Relaxed structures: Sr2ZrSnO6

Biaxial strain was applied to Sr2ZrSnO6 in the (001) plane. Positive strain is tensile. Indices refer to the conventional cell of the ordered crystal (C2/m). The atoms and the rest of the lattice relaxed, so that the only stress is the imposed one.

Sr2ZrSnO6 (C2/m), relaxed in PBE (VASP):
{"group": "C2/m", "cell": {"a": 10.065, "b": 5.831, "c": 5.848, "beta": 125.42}, "sites": [["O", "4i", 0.2493, 0, 0.8254], ["O", "8j", 0.0415, 0.2496, 0.2924], ["Sn", "2c", 0, 0, 0.5], ["Sr", "4i", 0.2494, 0.5, 0.7402], ["Zr", "2b", 0, 0.5, 0]]}

Sr2ZrSnO6 (C2/m), -0.75% biaxial strain in the (001) plane, relaxed in PBE (VASP):
{"group": "C2/m", "cell": {"a": 9.989, "b": 5.787, "c": 5.857, "beta": 125.09}, "sites": [["O", "4i", 0.2488, 0, 0.826], ["O", "8j", 0.042, 0.25, 0.293], ["Sn", "2c", 0, 0, 0.5], ["Sr", "4i", 0.2481, 0.5, 0.7392], ["Zr", "2b", 0, 0.5, 0]]}

Sr2ZrSnO6 (C2/m), +0.75% biaxial strain in the (001) plane, relaxed in PBE (VASP):
{"group": "C2/m", "cell": {"a": 10.042, "b": 5.875, "c": 5.841, "beta": 124.97}, "sites": [["O", "4i", 0.2498, 0, 0.6747], ["O", "8j", 0.041, 0.2492, 0.7901], ["Sn", "2c", 0, 0, 0.5], ["Sr", "4i", 0.2492, 0, 0.2397], ["Zr", "2b", 0, 0.5, 0]]}

Sr2ZrSnO6 (C2/m), +1.5% biaxial strain in the (001) plane, relaxed in PBE (VASP):
{"group": "C2/m", "cell": {"a": 10.004, "b": 5.919, "c": 5.834, "beta": 124.39}, "sites": [["O", "4i", 0.2498, 0.5, 0.3239], ["O", "8j", 0.0406, 0.2488, 0.7898], ["Sn", "2c", 0, 0, 0.5], ["Sr", "4i", 0.2479, 0, 0.238], ["Zr", "2b", 0, 0.5, 0]]}

Sr2ZrSnO6 (C2/m), +1.5% biaxial strain in the (001) plane, other dimensions held, relaxed in PBE (VASP):
{"group": "C2/m", "cell": {"a": 10.098, "b": 5.919, "c": 5.878, "beta": 124.89}, "sites": [["O", "4i", 0.2499, 0, 0.6765], ["O", "8j", 0.0401, 0.2493, 0.7895], ["Sn", "2c", 0, 0, 0.5], ["Sr", "4i", 0.249, 0, 0.2394], ["Zr", "2b", 0, 0.5, 0]]}
